Relaxed structures: RbHgTlCl6

One point defect at a time was put into RbHgTlCl6: Tl interstitial; Li interstitial; O interstitial. The perfect cell has 27 atoms. Its lattice was held, and the atoms relaxed.

RbHgTlCl6 (P312), relaxed in r2SCAN:
{"group": "P312", "cell": {"a": 6.861, "c": 7.262}, "sites": [["Cl", "6l", 0.008, 0.3743, 0.291], ["Hg", "1f", "2/3", "1/3", 0.5], ["Rb", "1a", 0, 0, 0], ["Tl", "1d", "1/3", "2/3", 0.5]]}

RbHgTlCl6 (P312), relaxed in r2SCAN+D3(BJ)-ATM:
{"group": "P312", "cell": {"a": 6.849, "c": 7.087}, "sites": [["Cl", "6l", 0.0078, 0.3766, 0.2851], ["Hg", "1f", "2/3", "1/3", 0.5], ["Rb", "1a", 0, 0, 0], ["Tl", "1d", "1/3", "2/3", 0.5]]}

A neutral Tl interstitial in RbHgTlCl6 (P312), 27-atom cell, relaxed in r2SCAN:
{"group": "R32", "cell": {"a": 11.883, "c": 21.785}, "sites": [["Cl", "18f", 0.0652, 0.2001, 0.9241], ["Cl", "18f", 0.0821, 0.2168, 0.2572], ["Cl", "18f", 0.1037, 0.8909, 0.6041], ["Hg", "3a", 0, 0, 0], ["Hg", "6c", 0, 0, 0.3214], ["Rb", "9e", 0, 0.6445, 0.5], ["Tl", "3b", 0, 0, 0.5], ["Tl", "9d", 0, 0.3307, 0]]}

A neutral Tl interstitial in RbHgTlCl6 (P312), 27-atom cell, relaxed in PBEsol:
{"group": "R32", "cell": {"a": 11.818, "c": 21.565}, "sites": [["Cl", "18f", 0.0636, 0.1989, 0.9237], ["Cl", "18f", 0.0817, 0.2151, 0.2575], ["Cl", "18f", 0.1054, 0.8938, 0.6026], ["Hg", "3a", 0, 0, 0], ["Hg", "6c", 0, 0, 0.3224], ["Rb", "9e", 0, 0.6438, 0.5], ["Tl", "3b", 0, 0, 0.5], ["Tl", "9d", 0, 0.331, 0]]}

A neutral Tl interstitial in RbHgTlCl6 (P312), 27-atom cell, relaxed in r2SCAN+D3(BJ)-ATM:
{"group": "R32", "cell": {"a": 11.863, "c": 21.26}, "sites": [["Cl", "18f", 0.0574, 0.196, 0.9208], ["Cl", "18f", 0.0785, 0.2176, 0.2534], ["Cl", "18f", 0.0988, 0.8855, 0.6062], ["Hg", "3a", 0, 0, 0], ["Hg", "6c", 0, 0, 0.318], ["Rb", "9e", 0, 0.6433, 0.5], ["Tl", "3b", 0, 0, 0.5], ["Tl", "9d", 0, 0.3299, 0]]}

A neutral Li interstitial in RbHgTlCl6 (P312), 27-atom cell, spin-polarized, relaxed in r2SCAN:
{"group": "R32", "cell": {"a": 11.883, "c": 21.785}, "sites": [["Cl", "18f", 0.0692, 0.5506, 0.9223], ["Cl", "18f", 0.0999, 0.5384, 0.2717], ["Cl", "18f", 0.1044, 0.8917, 0.9327], ["Hg", "9d", 0, 0.3434, 0], ["Li", "3a", 0, 0, 0], ["Rb", "3b", 0, 0, 0.5], ["Rb", "6c", 0, 0, 0.1796], ["Tl", "9d", 0, 0.6749, 0]]}

A neutral Li interstitial in RbHgTlCl6 (P312), 27-atom cell, spin-polarized, relaxed in PBEsol:
{"group": "R32", "cell": {"a": 11.818, "c": 21.565}, "sites": [["Cl", "18f", 0.068, 0.5484, 0.9223], ["Cl", "18f", 0.0991, 0.5388, 0.2712], ["Cl", "18f", 0.1054, 0.8931, 0.9329], ["Hg", "9d", 0, 0.343, 0], ["Li", "3a", 0, 0, 0], ["Rb", "3b", 0, 0, 0.5], ["Rb", "6c", 0, 0, 0.1802], ["Tl", "9d", 0, 0.6752, 0]]}

A neutral Li interstitial in RbHgTlCl6 (P312), 27-atom cell, spin-polarized, relaxed in r2SCAN+D3(BJ)-ATM:
{"group": "R32", "cell": {"a": 11.863, "c": 21.26}, "sites": [["Cl", "18f", 0.0633, 0.5486, 0.9191], ["Cl", "18f", 0.1018, 0.5392, 0.2716], ["Cl", "18f", 0.1046, 0.892, 0.931], ["Hg", "9d", 0, 0.3439, 0], ["Li", "3a", 0, 0, 0], ["Rb", "3b", 0, 0, 0.5], ["Rb", "6c", 0, 0, 0.1825], ["Tl", "9d", 0, 0.6755, 0]]}

A neutral O interstitial in RbHgTlCl6 (P312), 27-atom cell, relaxed in r2SCAN:
28
Lattice="3.4305 5.9417 7.2615 -3.4305 5.9417 -7.2615 -6.8609 0 7.2615" pbc="T T T"
Cl -2.064 3.828 -2.247
Cl -6.112 5.865 -2.056
Cl -1.979 8.314 -2.135
Rb -3.398 6.01 -0.152
Cl -4.657 8.26 1.924
Cl -4.67 3.798 2.018
Cl -7.724 5.928 2.016
Cl -0.866 5.876 2.01
Cl -1.301 9.811 2.043
Cl -1.095 2.138 2.125
Tl -6.796 4.033 3.52
Tl 0.082 3.985 3.549
Hg -6.751 7.986 3.517
Hg 0.034 7.971 3.473
Hg -3.366 1.995 3.567
Tl -3.418 9.904 3.574
O -5.328 9.545 4.76
Cl -5.871 5.969 5.021
Cl 0.918 5.957 5.041
Cl -2.12 8.128 5.009
Cl -5.579 2.333 5.08
Cl -2.015 3.713 5.098
Cl -5.091 9.136 6.375
Rb -3.355 5.965 7.136
Cl -4.657 3.838 9.301
Cl -4.603 8.161 9.29
Cl -0.928 5.951 9.385
Rb -3.344 5.934 14.31

A neutral O interstitial in RbHgTlCl6 (P312), 27-atom cell, relaxed in PBEsol:
28
Lattice="3.4117 5.9092 7.1884 -3.4117 5.9092 -7.1884 -6.8234 0 7.1884" pbc="T T T"
Cl -2.058 3.771 -2.235
Cl -1.956 8.289 -2.1
Cl -6.089 5.86 -2.024
Rb -3.375 5.975 -0.167
Cl -4.646 8.213 1.915
Cl -4.629 3.779 1.995
Cl -7.671 5.923 1.997
Cl -0.852 5.865 1.975
Cl -1.304 9.734 2.024
Cl -1.104 2.14 2.078
Hg 0.022 7.926 3.428
Hg -3.345 1.982 3.52
Tl -6.757 4.015 3.473
Tl 0.083 3.965 3.5
Hg -6.709 7.943 3.5
Tl -3.41 9.847 3.563
O -5.31 9.487 4.764
Cl -5.551 2.304 5.009
Cl -1.998 3.682 5.046
Cl -5.876 5.93 5.01
Cl 0.914 5.943 4.975
Cl -2.096 8.112 5.006
Cl -5.04 9.045 6.373
Rb -3.331 5.922 7.059
Cl -4.599 8.168 9.12
Cl -4.629 3.803 9.195
Cl -0.9 5.913 9.275
Rb -3.31 5.861 14.148

A neutral O interstitial in RbHgTlCl6 (P312), 27-atom cell, relaxed in r2SCAN+D3(BJ)-ATM:
28
Lattice="3.4245 5.9314 7.0867 -3.4245 5.9314 -7.0867 -6.849 0 7.0867" pbc="T T T"
Cl -2.055 3.804 -2.144
Cl -6.146 5.856 -1.953
Cl -1.954 8.337 -2.03
Rb -3.402 6.016 -0.172
Cl -4.657 8.269 1.828
Cl -4.669 3.793 1.929
Cl -7.723 5.907 1.943
Cl -0.861 5.862 1.915
Cl -1.074 2.118 2.037
Cl -1.294 9.801 1.961
Tl -6.782 4.029 3.45
Hg -6.743 7.976 3.422
Hg 0.026 7.962 3.381
Hg -3.355 1.997 3.464
Tl 0.08 3.976 3.456
Tl -3.419 9.896 3.486
O -5.333 9.545 4.67
Cl -5.878 5.978 4.936
Cl -2.119 8.131 4.917
Cl -5.533 2.377 5.023
Cl -2 3.67 5.014
Cl 0.859 5.95 4.972
Cl -5.077 9.088 6.271
Rb -3.339 5.938 6.943
Cl -4.651 3.829 9.037
Cl -0.912 5.954 9.114
Cl -4.563 8.094 9.091
Rb -3.313 5.881 13.885
